Relaxed structures: MgZnO2

In MgZnO2, one O atom in 16 (next to 3 Mg and 1 Zn) was replaced by N, F or P. All runs used one cell of 32 atoms, in which the atoms and the lattice relaxed.

MgZnO2 (Pmc21), relaxed in r2SCAN:
{"group": "Pmc2_1", "cell": {"a": 3.26, "b": 11.252, "c": 5.152}, "sites": [["Mg", "2a", 0, 0.1673, 0.001], ["Mg", "2b", 0.5, 0.0839, 0.499], ["O", "2a", 0, 0.1652, 0.6167], ["O", "2a", 0, 0.3335, 0.1184], ["O", "2b", 0.5, 0.0835, 0.1141], ["O", "2b", 0.5, 0.4157, 0.6204], ["Zn", "2a", 0, 0.3328, 0.5035], ["Zn", "2b", 0.5, 0.4177, 0.0058]]}

MgZnO2 (Pmc21), relaxed in PBEsol:
{"group": "Pmc2_1", "cell": {"a": 3.264, "b": 11.248, "c": 5.16}, "sites": [["Mg", "2a", 0, 0.1681, 0.0006], ["Mg", "2b", 0.5, 0.0842, 0.4982], ["O", "2a", 0, 0.1658, 0.616], ["O", "2a", 0, 0.3347, 0.1196], ["O", "2b", 0.5, 0.0838, 0.113], ["O", "2b", 0.5, 0.4155, 0.6216], ["Zn", "2a", 0, 0.3332, 0.5036], ["Zn", "2b", 0.5, 0.4181, 0.0061]]}

MgZnO2 (Pmc21), relaxed in r2SCAN+D3(BJ):
{"group": "Pmc2_1", "cell": {"a": 3.25, "b": 11.216, "c": 5.128}, "sites": [["Mg", "2a", 0, 0.1672, 0.0013], ["Mg", "2b", 0.5, 0.0838, 0.4992], ["O", "2a", 0, 0.165, 0.6165], ["O", "2a", 0, 0.3334, 0.118], ["O", "2b", 0.5, 0.0835, 0.1139], ["O", "2b", 0.5, 0.4157, 0.62], ["Zn", "2a", 0, 0.3327, 0.5037], ["Zn", "2b", 0.5, 0.4176, 0.006]]}

N substituting for O (next to 3 Mg and 1 Zn) in MgZnO2 (Pmc21), 1 in 16, spin-polarized, relaxed in r2SCAN:
32
Lattice="-3.2807 0.0164 -5.1218 3.2807 0.0164 -5.1218 0 -11.3241 0.036" pbc="T T T"
O 0 -3.746 -8.269
N 0 -9.408 -8.125
Zn 0 -7.513 -7.743
Mg 0 -1.868 -7.683
O 0 -7.53 -5.737
O -1.639 -4.682 -5.726
O 1.639 -4.682 -5.726
O 0 -1.848 -5.704
O -1.663 -10.366 -5.632
O 1.663 -10.366 -5.632
Zn -1.635 -6.565 -5.161
Zn 1.635 -6.565 -5.161
Mg 0 -9.414 -5.114
Zn 0 -3.745 -5.143
Mg -1.641 -0.944 -5.101
Mg 1.641 -0.944 -5.101
O -1.628 -6.576 -3.176
O 1.628 -6.576 -3.176
O 0 -3.772 -3.16
O 0 -9.447 -3.127
O -1.624 -0.969 -3.121
O 1.624 -0.969 -3.121
Zn 0 -7.544 -2.594
Zn -1.639 -4.708 -2.593
Zn 1.639 -4.708 -2.593
Mg -1.587 -10.411 -2.507
Mg 1.587 -10.411 -2.507
Mg 0 -1.917 -2.549
O 0 -7.526 -0.602
O 0 -1.877 -0.568
Mg 0 -9.388 0.006
Zn 0 -3.774 -0.008

N substituting for O (next to 3 Mg and 1 Zn) in MgZnO2 (Pmc21), 1 in 16, spin-polarized, relaxed in PBEsol:
32
Lattice="-3.2683 0.0046 -5.1394 3.2683 0.0046 -5.1394 0 -11.336 0.0099" pbc="T T T"
O 0 -3.78 -8.307
N 0 -9.408 -8.212
Zn 0 -7.568 -7.758
Mg 0 -1.899 -7.709
O 0 -7.51 -5.75
O -1.636 -4.698 -5.753
O 1.636 -4.698 -5.753
O -1.651 -10.393 -5.694
O 1.651 -10.393 -5.694
O 0 -1.876 -5.727
Mg 0 -9.419 -5.184
Zn -1.643 -6.578 -5.176
Zn 1.643 -6.578 -5.176
Zn 0 -3.766 -5.16
Mg -1.635 -0.956 -5.122
Mg 1.635 -0.956 -5.122
O 0 -9.449 -3.18
O -1.633 -6.592 -3.191
O 1.633 -6.592 -3.191
O 0 -3.798 -3.179
O -1.619 -0.978 -3.138
O 1.619 -0.978 -3.138
Mg -1.595 -10.427 -2.552
Mg 1.595 -10.427 -2.552
Zn 0 -7.56 -2.623
Zn -1.635 -4.727 -2.598
Zn 1.635 -4.727 -2.598
Mg 0 -1.935 -2.56
O 0 -7.527 -0.637
O 0 -1.888 -0.577
Mg 0 -9.401 -0.012
Zn 0 -3.775 -0.008

N substituting for O (next to 3 Mg and 1 Zn) in MgZnO2 (Pmc21), 1 in 16, spin-polarized, relaxed in r2SCAN+D3(BJ):
32
Lattice="-3.271 0.0194 -5.0951 3.271 0.0194 -5.0951 0 -11.2874 0.0425" pbc="T T T"
O 0 -3.728 -8.222
N 0 -9.377 -8.072
Zn 0 -7.483 -7.706
Mg 0 -1.855 -7.643
O 0 -7.506 -5.706
O -1.634 -4.663 -5.693
O 1.634 -4.663 -5.693
O 0 -1.835 -5.671
O -1.661 -10.329 -5.591
O 1.661 -10.329 -5.591
Mg 0 -9.383 -5.085
Zn -1.629 -6.542 -5.135
Zn 1.629 -6.542 -5.135
Zn 0 -3.728 -5.117
Mg -1.637 -0.937 -5.074
Mg 1.637 -0.937 -5.074
O -1.622 -6.554 -3.156
O 1.622 -6.554 -3.156
O 0 -9.417 -3.105
O 0 -3.758 -3.14
O -1.619 -0.964 -3.101
O 1.619 -0.964 -3.101
Zn 0 -7.52 -2.58
Zn -1.634 -4.69 -2.58
Zn 1.634 -4.69 -2.58
Mg -1.581 -10.376 -2.485
Mg 1.581 -10.376 -2.485
Mg 0 -1.908 -2.535
O 0 -7.502 -0.595
O 0 -1.869 -0.561
Mg 0 -9.354 0.018
Zn 0 -3.762 -0.009

F substituting for O (next to 3 Mg and 1 Zn) in MgZnO2 (Pmc21), 1 in 16, relaxed in r2SCAN:
32
Lattice="-3.2775 -0.0113 -5.203 3.2775 -0.0113 -5.203 0 -11.3325 -0.0244" pbc="T T T"
F 0 -9.707 -8.523
O 0 -3.789 -8.446
Mg 0 -1.937 -7.81
Zn 0 -7.21 -7.705
O -1.642 -4.716 -5.864
O 1.642 -4.716 -5.864
O -1.624 -10.41 -5.818
O 1.624 -10.41 -5.818
O 0 -7.59 -5.814
O 0 -1.876 -5.829
Zn 0 -3.798 -5.251
Mg 0 -9.445 -5.187
Zn -1.653 -6.587 -5.236
Zn 1.653 -6.587 -5.236
Mg -1.633 -0.997 -5.192
Mg 1.633 -0.997 -5.192
O -1.614 -6.614 -3.251
O 1.614 -6.614 -3.251
O 0 -3.754 -3.261
O 0 -9.495 -3.194
O -1.64 -0.961 -3.2
O 1.64 -0.961 -3.2
Zn -1.617 -4.7 -2.653
Zn 1.617 -4.7 -2.653
Mg -1.582 -10.462 -2.583
Mg 1.582 -10.462 -2.583
Zn 0 -7.544 -2.605
Mg 0 -1.92 -2.604
O 0 -7.573 -0.611
O 0 -1.855 -0.621
Mg 0 -9.445 -0.144
Zn 0 -3.781 -0.029

F substituting for O (next to 3 Mg and 1 Zn) in MgZnO2 (Pmc21), 1 in 16, relaxed in PBEsol:
32
Lattice="-3.2806 -0.0094 -5.2121 3.2806 -0.0094 -5.2121 0 -11.3206 -0.0203" pbc="T T T"
F 0 -9.671 -8.525
O 0 -3.803 -8.468
Mg 0 -1.944 -7.824
Zn 0 -7.18 -7.712
O -1.643 -4.71 -5.879
O 1.643 -4.71 -5.879
O -1.625 -10.392 -5.817
O 1.625 -10.392 -5.817
O 0 -7.564 -5.826
O 0 -1.881 -5.838
Zn 0 -3.794 -5.261
Mg 0 -9.424 -5.188
Zn -1.654 -6.574 -5.244
Zn 1.654 -6.574 -5.244
Mg -1.635 -0.997 -5.199
Mg 1.635 -0.997 -5.199
O -1.615 -6.613 -3.26
O 1.615 -6.613 -3.26
O 0 -3.769 -3.274
O 0 -9.472 -3.191
O -1.642 -0.964 -3.203
O 1.642 -0.964 -3.203
Zn -1.618 -4.699 -2.657
Zn 1.618 -4.699 -2.657
Mg -1.584 -10.448 -2.579
Mg 1.584 -10.448 -2.579
Zn 0 -7.534 -2.604
Mg 0 -1.928 -2.607
O 0 -7.547 -0.614
O 0 -1.863 -0.62
Mg 0 -9.425 -0.136
Zn 0 -3.78 -0.031

F substituting for O (next to 3 Mg and 1 Zn) in MgZnO2 (Pmc21), 1 in 16, relaxed in r2SCAN+D3(BJ):
32
Lattice="-3.2678 -0.008 -5.1808 3.2678 -0.008 -5.1808 0 -11.2849 -0.0173" pbc="T T T"
F 0 -9.651 -8.472
O 0 -3.769 -8.41
Mg 0 -1.923 -7.775
Zn 0 -7.189 -7.678
O -1.619 -10.362 -5.78
O 1.619 -10.362 -5.78
O 0 -7.56 -5.79
O -1.637 -4.692 -5.839
O 1.637 -4.692 -5.839
O 0 -1.862 -5.801
Mg 0 -9.403 -5.153
Zn -1.645 -6.557 -5.216
Zn 1.645 -6.557 -5.216
Zn 0 -3.778 -5.229
Mg -1.629 -0.989 -5.167
Mg 1.629 -0.989 -5.167
O 0 -9.454 -3.169
O -1.608 -6.589 -3.237
O 1.608 -6.589 -3.237
O 0 -3.736 -3.246
O -1.636 -0.953 -3.183
O 1.636 -0.953 -3.183
Mg -1.579 -10.413 -2.561
Mg 1.579 -10.413 -2.561
Zn 0 -7.511 -2.589
Zn -1.613 -4.681 -2.644
Zn 1.613 -4.681 -2.644
Mg 0 -1.908 -2.592
O 0 -7.54 -0.602
O 0 -1.845 -0.616
Mg 0 -9.404 -0.132
Zn 0 -3.765 -0.031

P substituting for O (next to 3 Mg and 1 Zn) in MgZnO2 (Pmc21), 1 in 16, spin-polarized, relaxed in r2SCAN:
32
Lattice="-3.2508 -0.0411 -5.2306 3.2508 -0.0411 -5.2306 0 -11.608 -0.0896" pbc="T T T"
Zn 0 -3.955 -10.458
P 0 -9.425 -8.704
O 0 -3.924 -8.473
Mg 0 -2.077 -7.837
Zn 0 -7.47 -7.651
O -1.601 -10.797 -5.945
O 1.601 -10.797 -5.945
O -1.633 -4.865 -5.87
O 1.633 -4.865 -5.87
O 0 -2.016 -5.855
O 0 -7.731 -5.665
Mg 0 -9.732 -5.322
Zn -1.72 -6.77 -5.255
Zn 1.72 -6.77 -5.255
Zn 0 -3.926 -5.254
Mg -1.624 -1.078 -5.215
Mg 1.624 -1.078 -5.215
O -1.633 -6.639 -3.279
O 1.633 -6.639 -3.279
O 0 -3.883 -3.269
O 0 -9.781 -3.169
O -1.605 -1.123 -3.227
O 1.605 -1.123 -3.227
Zn 0 -7.674 -2.865
Mg -1.571 -10.915 -2.665
Mg 1.571 -10.915 -2.665
Zn -1.608 -4.808 -2.629
Zn 1.608 -4.808 -2.629
Mg 0 -2.069 -2.599
O 0 -7.637 -0.889
Mg 0 -9.618 -0.65
O 0 -1.97 -0.616

P substituting for O (next to 3 Mg and 1 Zn) in MgZnO2 (Pmc21), 1 in 16, spin-polarized, relaxed in PBEsol:
32
Lattice="-3.2602 -0.0507 -5.2147 3.2602 -0.0507 -5.2147 0 -11.6117 -0.1105" pbc="T T T"
Zn 0 -3.98 -10.436
P 0 -9.446 -8.695
O 0 -3.954 -8.455
Mg 0 -2.098 -7.824
Zn 0 -7.488 -7.659
O -1.597 -10.802 -5.946
O 1.597 -10.802 -5.946
O -1.638 -4.876 -5.857
O 1.638 -4.876 -5.857
O 0 -2.035 -5.84
O 0 -7.731 -5.68
Mg 0 -9.728 -5.31
Zn -1.717 -6.782 -5.245
Zn 1.717 -6.782 -5.245
Zn 0 -3.942 -5.249
Mg -1.627 -1.091 -5.208
Mg 1.627 -1.091 -5.208
O -1.628 -6.648 -3.273
O 1.628 -6.648 -3.273
O 0 -3.902 -3.268
O 0 -9.762 -3.154
O -1.608 -1.133 -3.219
O 1.608 -1.133 -3.219
Zn 0 -7.682 -2.851
Mg -1.577 -10.916 -2.696
Mg 1.577 -10.916 -2.696
Zn -1.612 -4.816 -2.629
Zn 1.612 -4.816 -2.629
Mg 0 -2.083 -2.597
O 0 -7.639 -0.865
Mg 0 -9.629 -0.693
O 0 -1.975 -0.613

P substituting for O (next to 3 Mg and 1 Zn) in MgZnO2 (Pmc21), 1 in 16, spin-polarized, relaxed in r2SCAN+D3(BJ):
32
Lattice="-3.2372 -0.0429 -5.2038 3.2372 -0.0429 -5.2038 0 -11.5749 -0.0933" pbc="T T T"
Zn 0 -3.946 -10.407
P 0 -9.395 -8.668
O 0 -3.913 -8.429
Mg 0 -2.073 -7.799
Zn 0 -7.453 -7.603
O -1.593 -10.768 -5.917
O 1.593 -10.768 -5.917
O -1.626 -4.855 -5.839
O 1.626 -4.855 -5.839
O 0 -2.012 -5.825
O 0 -7.715 -5.624
Mg 0 -9.709 -5.294
Zn -1.719 -6.755 -5.23
Zn 1.719 -6.755 -5.23
Zn 0 -3.916 -5.23
Mg -1.617 -1.075 -5.19
Mg 1.617 -1.075 -5.19
O -1.629 -6.62 -3.262
O 1.629 -6.62 -3.262
O 0 -3.871 -3.252
O 0 -9.755 -3.152
O -1.599 -1.121 -3.21
O 1.599 -1.121 -3.21
Zn 0 -7.657 -2.869
Mg -1.569 -10.884 -2.658
Mg 1.569 -10.884 -2.658
Zn -1.601 -4.795 -2.617
Zn 1.601 -4.795 -2.617
Mg 0 -2.063 -2.587
O 0 -7.617 -0.897
Mg 0 -9.59 -0.663
O 0 -1.963 -0.613
